PbTa2O6 (Pmma)

This crystal was built from BaNb2O6 (Pmma) by replacing Ba by Pb, then replacing Nb by Ta.

Method
We optimised the atoms and lattice with plane-wave r2SCAN in VASP, keeping the symmetry. We then ran the hybrid HSE06 (VASP) on the result. For comparison we relaxed it with PBEsol (Quantum ESPRESSO).

Computing times, on virtual CPUs of a shared AMD EPYC server
Method | k-points | One run
r2SCAN (VASP) | 2×6×4 | not given
r2SCAN (GPAW) | 2×6×4 | 28 min on 8 CPUs
PBEsol (Quantum ESPRESSO) | 2×6×4 | not given
mBEEF (VASP) | 2×6×4 | not given
M08-SO (VASP) | 1×3×2 | not given
HSE06 (VASP) | 1×3×2 | not given
One run is the wall time to compute the 18-atom cell from scratch, at fixed geometry with those k-points, plus any analysis of its bands, orbitals and charges, which differs between methods.

A machine-learned potential finds that this structure, once disturbed, distorts and gains at least 14 meV per atom. Spin-orbit coupling is left out of the properties listed below, though the crystal holds Pb.

Structure
The crystal is orthorhombic (Pmma). Its primitive cell in extended XYZ format, in Å:
18
Lattice="10.3654 0 0 0 3.8888 0 0 0 6.4146" pbc="T T T"
O 0 1.944 0
O 5.183 1.944 0
O 2.591 1.944 5.164
O 7.774 1.944 1.25
O 0.708 0 4.528
O 9.658 0 1.887
O 4.475 0 4.528
O 5.89 0 1.887
O 1.18 1.944 2.61
O 9.185 1.944 3.804
O 4.003 1.944 2.61
O 6.363 1.944 3.804
Ta 0.736 1.944 4.64
Ta 9.63 1.944 1.775
Ta 4.447 1.944 4.64
Ta 5.919 1.944 1.775
Pb 2.591 0 1.847
Pb 7.774 0 4.567

Properties
Method | Band gap (eV) | Formation energy (eV/atom) | Volume per atom (Å³) | Harmonic-mean electron mass (m_e)
r2SCAN | 2.87 | −2.754 | 14.36 | 0.653
HSE06 | 3.69 | n/a | n/a | n/a
PBEsol | 2.39 | −2.551 | 14.34 | n/a

In r2SCAN the gap is indirect; the valence edge is mainly O p; the conduction edge is mainly Ta d. M08-SO typically makes a semiconductor's gap 1.7 eV too wide. The hybrid M08-SO in the program VASP disagrees on the band gap, giving 6.69 eV.

Stability
At 0 K, the machine-learned potential MACE-MPA-0 finds it unstable, with imaginary vibration at the zone centre (down to 47i cm⁻¹).